WTeO3Se3 (Cmm2)

The starting structure is that of WO3 (P4/nmm), with 1/2 of the W replaced by Te and 1/2 of the O replaced by Se in one ordered arrangement.

How was it computed?
LDA: plane-wave DFT (VASP), gave the structure
PET-OMAD-S: machine-learned potential, relaxed for itself

Computing times, on virtual CPUs of a shared server
Method | k-points | One run
LDA (VASP) | 6×6×7 | 3.8 min on 1 CPU
r2SCAN+rVV10 (VASP) | 6×6×7 | 6.9 min on 2 CPUs
PET-OMAD-S | n/a | under 1 s on 1 CPU
One run is the wall time to compute the 8-atom cell from scratch, at fixed geometry with those k-points, plus any analysis of its bands, orbitals and charges, which differs between methods.

A machine-learned potential finds that this structure, once disturbed, distorts and gains at least 235 meV per atom. The density of states is a broadened average over interpolated bands, and can be 20% or more from the value at the Fermi level itself.

What does the calculation predict?
Method | Formation energy (eV/atom) | Volume per atom (Å³) | Density of states at E_F (states/eV per atom)
LDA | −0.617 | 25.24 | 0.60
PET-OMAD-S | n/a | 26.53 | n/a

It has no band gap in LDA, and the states at the Fermi level are mainly Se p.

What is known of its stability?
At 0 K, PET-OMAD-S finds it unstable, with imaginary vibration at the zone centre (down to 122i cm⁻¹).

Where are the atoms?
The crystal is orthorhombic (Cmm2). Its primitive cell in POSCAR format:
WTeO3Se3
1.0
4.7602 -3.8541 0
4.7602 3.8541 0
0 0 5.504
O Se Te W
3 3 1 1
Direct
0 0 0.584
0.2323 0.7677 0.9659
0.7677 0.2323 0.9659
0.5 0.5 0.3969
0.7626 0.7626 0.1251
0.2374 0.2374 0.1251
0.5 0.5 0.9411
0 0 0.896